Relaxed structures: Hf2TiSe6

One point defect at a time was put into Hf2TiSe6: Se vacancy (site 1 of 3); Se vacancy (site 2 of 3); Ti-on-Hf antisite. The perfect cell has 36 atoms. Its lattice was held, and the atoms relaxed.

Hf2TiSe6 (P-3m1), relaxed in PBE+D3(BJ) (VASP):
{"group": "P-3m1", "cell": {"a": 3.645, "c": 17.953}, "sites": [["Hf", "2c", 0, 0, 0.17], ["Se", "2d", "1/3", "2/3", 0.08], ["Se", "2d", "1/3", "2/3", 0.4171], ["Se", "2d", "1/3", "2/3", 0.7401], ["Ti", "1b", 0, 0, 0.5]]}

A neutral Se vacancy (site 1 of 3) in Hf2TiSe6 (P-3m1), 36-atom cell, relaxed in PBE+D3(BJ) (VASP):
{"group": "P3m1", "cell": {"a": 7.289, "c": 17.953}, "sites": [["Hf", "1c", "2/3", "1/3", 0.1698], ["Hf", "1c", "2/3", "1/3", 0.8312], ["Hf", "3d", 0.1666, 0.3331, 0.1712], ["Hf", "3d", 0.1667, 0.3334, 0.8298], ["Se", "1a", 0, 0, 0.4167], ["Se", "1a", 0, 0, 0.7398], ["Se", "1b", "1/3", "2/3", 0.2595], ["Se", "1b", "1/3", "2/3", 0.5823], ["Se", "1b", "1/3", "2/3", 0.9198], ["Se", "3d", 0, 0.5, 0.4163], ["Se", "3d", 0.0026, 0.5013, 0.0803], ["Se", "3d", 0.3316, 0.1658, 0.9205], ["Se", "3d", 0.3323, 0.1662, 0.2599], ["Se", "3d", 0.3337, 0.1668, 0.5823], ["Se", "3d", 0.5006, 0.0012, 0.7404], ["Ti", "1c", "2/3", "1/3", 0.4997], ["Ti", "3d", 0.1665, 0.3331, 0.4998]]}

A neutral Se vacancy (site 2 of 3) in Hf2TiSe6 (P-3m1), 36-atom cell, relaxed in PBE+D3(BJ) (VASP):
{"group": "P3m1", "cell": {"a": 7.289, "c": 17.953}, "sites": [["Hf", "1c", "2/3", "1/3", 0.1707], ["Hf", "1c", "2/3", "1/3", 0.8317], ["Hf", "3d", 0.1666, 0.3332, 0.8302], ["Hf", "3d", 0.1667, 0.3335, 0.1695], ["Se", "1a", 0, 0, 0.0797], ["Se", "1a", 0, 0, 0.7401], ["Se", "1b", "1/3", "2/3", 0.2594], ["Se", "1b", "1/3", "2/3", 0.5964], ["Se", "1b", "1/3", "2/3", 0.92], ["Se", "3d", 0.0046, 0.5023, 0.4159], ["Se", "3d", 0.322, 0.161, 0.5746], ["Se", "3d", 0.3319, 0.166, 0.2601], ["Se", "3d", 0.3325, 0.1662, 0.9204], ["Se", "3d", 0.5005, 0.0011, 0.0801], ["Se", "3d", 0.501, 0.002, 0.7406], ["Ti", "1c", "2/3", "1/3", 0.4971], ["Ti", "3d", 0.187, 0.3739, 0.5044]]}

A neutral Ti-on-Hf antisite in Hf2TiSe6 (P-3m1), 36-atom cell, relaxed in PBE+D3(BJ) (VASP):
{"group": "P3m1", "cell": {"a": 7.289, "c": 17.953}, "sites": [["Hf", "1a", 0, 0, 0.1696], ["Hf", "3d", 0.0001, 0.5, 0.1691], ["Hf", "3d", 0.0002, 0.5001, 0.83], ["Se", "1b", "1/3", "2/3", 0.0789], ["Se", "1b", "1/3", "2/3", 0.4181], ["Se", "1b", "1/3", "2/3", 0.7399], ["Se", "1c", "2/3", "1/3", 0.2591], ["Se", "1c", "2/3", "1/3", 0.5843], ["Se", "1c", "2/3", "1/3", 0.9199], ["Se", "3d", 0.162, 0.3239, 0.9176], ["Se", "3d", 0.1664, 0.3327, 0.5837], ["Se", "3d", 0.1669, 0.3337, 0.2594], ["Se", "3d", 0.3243, 0.1622, 0.7421], ["Se", "3d", 0.3328, 0.1664, 0.0793], ["Se", "3d", 0.3338, 0.1669, 0.4178], ["Ti", "1a", 0, 0, 0.5006], ["Ti", "1a", 0, 0, 0.8293], ["Ti", "3d", 0.5001, 0.0002, 0.501]]}
